Relaxed structures: InGaAl2Sb4

The Al and In atoms of InGaAl2Sb4 were arranged in different patterns on the sites that they share. All patterns used one cell of 16 atoms with 6 of these sites, and the atoms and the lattice relaxed.

InGaAl2Sb4 (P1), Cm order with 46% unlike pairs, relaxed in PBE (VASP):
16
Lattice="7.4004 2.237 0.0066 0.0017 8.9423 -0.0008 -1.3486 4.4702 7.6387" pbc="T T T"
Al 0.029 4.471 0.037
Al 0.03 8.942 0.036
Sb 0.706 2.236 1.439
Sb 0.707 6.707 1.439
Ga 3.366 6.707 1.914
Ga 3.367 11.179 1.914
Sb 4.069 4.473 3.251
Sb 4.07 8.944 3.25
Al 6.712 4.472 3.791
Al 6.713 8.943 3.791
Sb -0.135 4.471 5.229
Sb -0.134 8.942 5.228
In 2.679 4.47 5.726
In 2.68 8.941 5.726
Sb 3.42 6.706 7.28
Sb 3.42 11.178 7.28

InGaAl2Sb4 (P1), Cm order with 54% unlike pairs, relaxed in PBE (VASP):
16
Lattice="7.4109 2.238 0.0043 0.0017 8.9443 -0.0017 -1.3526 4.4719 7.632" pbc="T T T"
Al 0.004 4.473 0.005
Al 0.005 8.945 0.004
Sb 0.707 2.237 1.34
Sb 0.707 6.709 1.339
Ga 3.348 2.236 1.874
Ga 3.349 6.708 1.873
Sb 3.916 4.473 3.314
Sb 3.917 8.945 3.314
In 6.724 4.472 3.816
In 6.725 8.944 3.815
Sb 0.057 4.471 5.363
Sb 0.058 8.943 5.362
Al 2.717 8.945 5.758
Al 2.717 13.417 5.757
Sb 3.395 6.709 7.163
Sb 3.396 11.181 7.162

InGaAl2Sb4 (P1), P1 order with 50% unlike pairs, relaxed in PBE (VASP):
16
Lattice="7.4057 2.237 0.0031 -0.0004 8.9472 -0.0015 -1.3542 4.4738 7.6318" pbc="T T T"
In 7.396 6.719 0.031
Al 0.029 8.937 0.01
Sb 0.716 2.157 1.484
Sb 0.722 6.792 1.493
Ga 3.36 6.721 1.932
Ga 3.393 11.17 1.92
Sb 4.028 4.481 3.333
Sb 4.111 8.938 3.258
Al 6.711 4.491 3.801
Al -0.668 6.694 3.795
Sb -0.095 8.945 5.134
Sb -0.018 4.479 5.241
Al 2.665 4.49 5.713
In 2.682 8.928 5.704
Sb 3.398 6.629 7.212
Sb 3.25 11.264 7.19
